Relaxed structures: W2S3Se

In W2S3Se, every W atom was replaced by Nb, Mo or Sn. Each began in the structure of W2S3Se, and the atoms and the lattice relaxed within its symmetry.

Sn2S3Se (P-6m2), unstable to distortion according to a learned potential, relaxed in PBE+D3(BJ) (VASP):
{"group": "P-6m2", "cell": {"a": 3.655, "c": 23.102}, "sites": [["S", "2g", 0, 0, 0.4303], ["S", "2h", "1/3", "2/3", 0.1801], ["S", "2h", "1/3", "2/3", 0.3199], ["Se", "2g", 0, 0, 0.0756], ["Sn", "1c", "1/3", "2/3", 0], ["Sn", "1d", "1/3", "2/3", 0.5], ["Sn", "2g", 0, 0, 0.2509]]}

Sn2S3Se (P-6m2), held on the lattice of W2S3Se, relaxed in PBE+D3(BJ) (VASP):
{"group": "P-6m2", "cell": {"a": 3.183, "c": 24.605}, "sites": [["S", "2g", 0, 0, 0.4306], ["S", "2h", "1/3", "2/3", 0.1875], ["S", "2h", "1/3", "2/3", 0.3277], ["Se", "2g", 0, 0, 0.0879], ["Sn", "1c", "1/3", "2/3", 0], ["Sn", "1d", "1/3", "2/3", 0.5], ["Sn", "2g", 0, 0, 0.2582]]}
